Relaxed structures: Al6P5As

Hydrostatic pressure was applied to Al6P5As. The atoms and the lattice relaxed at each pressure.

Al6P5As (P-4m2), at 1 GPa, relaxed in PBEsol (VASP):
{"group": "P-4m2", "cell": {"a": 3.879, "c": 16.442}, "sites": [["Al", "2g", 0, 0.5, 0.2532], ["Al", "2g", 0, 0.5, 0.5823], ["Al", "2g", 0, 0.5, 0.9116], ["As", "1b", 0.5, 0.5, 0], ["P", "1d", 0, 0, 0.5], ["P", "2e", 0, 0, 0.1708], ["P", "2f", 0.5, 0.5, 0.3354]]}

Al6P5As (P-4m2), at 2 GPa, relaxed in PBEsol (VASP):
{"group": "P-4m2", "cell": {"a": 3.865, "c": 16.381}, "sites": [["Al", "2g", 0, 0.5, 0.2532], ["Al", "2g", 0, 0.5, 0.5823], ["Al", "2g", 0, 0.5, 0.9116], ["As", "1b", 0.5, 0.5, 0], ["P", "1d", 0, 0, 0.5], ["P", "2e", 0, 0, 0.1708], ["P", "2f", 0.5, 0.5, 0.3354]]}

Al6P5As (P-4m2), at 3 GPa, relaxed in PBEsol (VASP):
{"group": "P-4m2", "cell": {"a": 3.851, "c": 16.322}, "sites": [["Al", "2g", 0, 0.5, 0.2532], ["Al", "2g", 0, 0.5, 0.5823], ["Al", "2g", 0, 0.5, 0.9116], ["As", "1b", 0.5, 0.5, 0], ["P", "1d", 0, 0, 0.5], ["P", "2e", 0, 0, 0.1708], ["P", "2f", 0.5, 0.5, 0.3354]]}

Al6P5As (P-4m2), at 4 GPa, relaxed in PBEsol (VASP):
{"group": "P-4m2", "cell": {"a": 3.838, "c": 16.266}, "sites": [["Al", "2g", 0, 0.5, 0.2532], ["Al", "2g", 0, 0.5, 0.5823], ["Al", "2g", 0, 0.5, 0.9115], ["As", "1b", 0.5, 0.5, 0], ["P", "1d", 0, 0, 0.5], ["P", "2e", 0, 0, 0.1708], ["P", "2f", 0.5, 0.5, 0.3354]]}
